Crystal record: Mg2FeVO6 (P4/mmm)

This crystal was derived from Ca2FeVO6 (P4/mmm; itself made from SrFeO3 by substitution) by replacing Ca by Mg.

PBEsol: plane-wave DFT (Quantum ESPRESSO), gave the structure
PET-OMat-S: machine-learned potential, relaxed for itself

Computing times, on virtual CPUs of a shared server
Method | k-points | One run
PBEsol (Quantum ESPRESSO) | 9×9×4 | 1.9 min on 8 CPUs
PET-OMat-S | n/a | under 1 s on 1 CPU
One run is the wall time to compute the 10-atom cell from scratch, at fixed geometry with those k-points, plus any analysis of its bands, orbitals and charges, which differs between methods.

A machine-learned potential finds that this structure, once disturbed, distorts and gains at least 338 meV per atom. The density of states is a broadened average over interpolated bands, and can be 20% or more from the value at the Fermi level itself. PBEsol often misses the gap of magnetic compounds like this one. Bulk Mg2FeVO6 was computed with parallel spins. At its relaxed geometry under PBEsol, one antiparallel start ends about 455 meV per magnetic atom higher, and no other order was tried. The k-mesh alone can make changes of about 3% in the density of states, so its trend here is hardly resolved.

data_Mg2FeVO6
_symmetry_space_group_name_H-M 'P4/mmm'
_symmetry_Int_Tables_number 123
_cell_length_a 3.703
_cell_length_b 3.703
_cell_length_c 7.311
_cell_angle_alpha 90
_cell_angle_beta 90
_cell_angle_gamma 90
loop_
_atom_site_label
_atom_site_fract_x
_atom_site_fract_y
_atom_site_fract_z
O1 0.5 0.5 0.2492
O2 0 0.5 0
O3 0 0.5 0.5
Mg1 0 0 0.2149
V1 0.5 0.5 0.5
Fe1 0.5 0.5 0

Property | Method and value
Formation energy (eV/atom) | PBEsol gives −1.946
Spin moment per atom (μB) | PBEsol gives 0.24
Volume per atom (Å³) | PBEsol gives 10.03, PET-OMat-S gives 10.96
Density of states at E_F (states/eV per atom) | PBEsol gives 0.27

It has no band gap in PBEsol, and the states at the Fermi level are mainly Fe d.

At 0 K, PET-OMat-S finds it unstable, with imaginary vibration at the zone centre (down to 363i cm⁻¹).